Relaxed structures: In4Ga3P5Bi2

In In4Ga3P5Bi2, every Ga atom was replaced by B or Al. Each began in the structure of In4Ga3P5Bi2, and the atoms and the lattice relaxed within its symmetry.

In4Al3P5Bi2 (R3m), unstable to distortion according to a learned potential, relaxed in PBEsol (VASP):
{"group": "R3m", "cell": {"a": 3.759, "c": 72.259}, "sites": [["Al", "3a", 0, 0, 0.2874], ["Al", "3a", 0, 0, 0.43], ["Al", "3a", 0, 0, 0.9924], ["Bi", "3a", 0, 0, 0.2137], ["Bi", "3a", 0, 0, 0.356], ["In", "3a", 0, 0, 0.1375], ["In", "3a", 0, 0, 0.5804], ["In", "3a", 0, 0, 0.7225], ["In", "3a", 0, 0, 0.8477], ["P", "3a", 0, 0, 0.0771], ["P", "3a", 0, 0, 0.4944], ["P", "3a", 0, 0, 0.6428], ["P", "3a", 0, 0, 0.7812], ["P", "3a", 0, 0, 0.9368]]}

In4Al3P5Bi2 (R3m), held on the lattice of In4Ga3P5Bi2, relaxed in r2SCAN (VASP):
{"group": "R3m", "cell": {"a": 3.819, "c": 72.424}, "sites": [["Al", "3a", 0, 0, 0.2866], ["Al", "3a", 0, 0, 0.4303], ["Al", "3a", 0, 0, 0.9922], ["Bi", "3a", 0, 0, 0.2136], ["Bi", "3a", 0, 0, 0.3563], ["In", "3a", 0, 0, 0.1376], ["In", "3a", 0, 0, 0.5799], ["In", "3a", 0, 0, 0.7226], ["In", "3a", 0, 0, 0.8476], ["P", "3a", 0, 0, 0.0769], ["P", "3a", 0, 0, 0.4946], ["P", "3a", 0, 0, 0.6435], ["P", "3a", 0, 0, 0.7812], ["P", "3a", 0, 0, 0.937]]}

In4Al3P5Bi2 (R3m), held on the lattice of In4Ga3P5Bi2, relaxed in PBEsol (VASP):
{"group": "R3m", "cell": {"a": 3.781, "c": 72.099}, "sites": [["Al", "3a", 0, 0, 0.0076], ["Al", "3a", 0, 0, 0.5699], ["Al", "3a", 0, 0, 0.7127], ["Bi", "3a", 0, 0, 0.644], ["Bi", "3a", 0, 0, 0.7863], ["In", "3a", 0, 0, 0.1523], ["In", "3a", 0, 0, 0.2775], ["In", "3a", 0, 0, 0.4196], ["In", "3a", 0, 0, 0.8625], ["P", "3a", 0, 0, 0.0632], ["P", "3a", 0, 0, 0.2188], ["P", "3a", 0, 0, 0.3572], ["P", "3a", 0, 0, 0.5056], ["P", "3a", 0, 0, 0.9229]]}
